Ca2Cd3Cu2 (C2/m)

Ca2Cd3Cu2 was modelled from Ca2Mg3Cu2 (C2/m) by replacing Mg by Cd.

We optimised the atoms and lattice with plane-wave r2SCAN in VASP, keeping the symmetry. For comparison we relaxed it with PBEsol (Quantum ESPRESSO) and the machine-learned potential PET-OMat-S.

Computing times, on virtual CPUs of a shared AMD EPYC server
Method | k-points | One run
r2SCAN (VASP) | 9×9×5 | not given
r2SCAN (GPAW) | 9×9×5 | 6.2 min on 8 CPUs
PBEsol (Quantum ESPRESSO) | 9×9×5 | not given
PET-OMat-S | n/a | under 1 s on 1 CPU
One run is the wall time to compute the 7-atom cell from scratch, at fixed geometry with those k-points, plus any analysis of its bands, orbitals and charges, which differs between methods.

The density of states is a broadened average over interpolated bands, and can be 20% or more from the value at the Fermi level itself.

data_Ca2Cd3Cu2
_symmetry_space_group_name_H-M 'C2/m'
_symmetry_Int_Tables_number 12
_cell_length_a 10.278
_cell_length_b 4.364
_cell_length_c 7.448
_cell_angle_alpha 90
_cell_angle_beta 114.29
_cell_angle_gamma 90
loop_
_atom_site_label
_atom_site_fract_x
_atom_site_fract_y
_atom_site_fract_z
Cd1 0 0 0
Cd2 0.1345 0 0.4406
Ca1 0.3597 0 0.2245
Cu1 0.6371 0 0.197

Method | Formation energy (eV/atom) | Volume per atom (Å³) | Bulk modulus (GPa) | Density of states at E_F (states/eV per atom)
r2SCAN | −0.221 | 21.75 | n/a | 0.45
PBEsol | −0.221 | 20.75 | n/a | 0.47
PET-OMat-S | −0.225 | 22.20 | 47 | n/a

It has no band gap in r2SCAN.

At 0 K, PET-OMat-S finds no imaginary vibration in a supercell of 56 atoms.